Trigonal HfZrTi2Se8 from first principles

The starting structure is that of HfSe2 (P-3m1), with 1/2 of the Hf replaced by Ti and 1/4 of the Hf replaced by Zr in one ordered arrangement.

VASP relaxed the cell in r2SCAN+D3(BJ), with PBE PAW potentials (Ti_sv, Se, Zr_sv, Hf_pv), a 450 eV cutoff, Gaussian smearing of 0.1 eV. A copy was also relaxed with rev-vdW-DF2 (VASP).

Computing times, on virtual CPUs of a shared Intel Xeon server
Method | k-points | One run
r2SCAN+D3(BJ) (VASP) | 11×11×2 | not given
r2SCAN+D3(BJ) (GPAW) | 11×11×2 | 5.9 min on 8 CPUs
rev-vdW-DF2 (VASP) | 11×11×2 | not given
One run is the wall time to compute the 12-atom cell from scratch, at fixed geometry with those k-points, plus any analysis of its bands, orbitals and charges, which differs between methods.

The density of states is a broadened average over interpolated bands, and can be 20% or more from the value at the Fermi level itself.

Property | Method and value
Band gap (eV) | r2SCAN+D3(BJ) gives 0.11, rev-vdW-DF2 gives 0.00
Formation energy (eV/atom) | r2SCAN+D3(BJ) gives −1.419, rev-vdW-DF2 gives −1.237
Volume per atom (Å³) | r2SCAN+D3(BJ) gives 23.57, rev-vdW-DF2 gives 23.17
Density of states within 0.4 eV of E_F (states/eV per atom) | rev-vdW-DF2 gives 0.31

The tight-binding model GFN1-xTB has no result, as it relaxes the parent to another structure.

The crystal is trigonal (P3m1). Its primitive cell in extended XYZ format, in Å:
12
Lattice="-1.8317 -3.1726 0 3.6634 0 0 0 0 24.3348" pbc="T T T"
Ti 0 0 24.248
Ti 0 0 18.334
Se 0 -2.115 4.416
Se 1.832 -1.058 1.383
Se 0 -2.115 10.63
Se 1.832 -1.058 7.592
Se 0 -2.115 16.864
Se 1.832 -1.058 13.872
Se 0 -2.115 22.779
Se 1.832 -1.058 19.803
Zr 0 0 12.251
Hf 0 0 6.004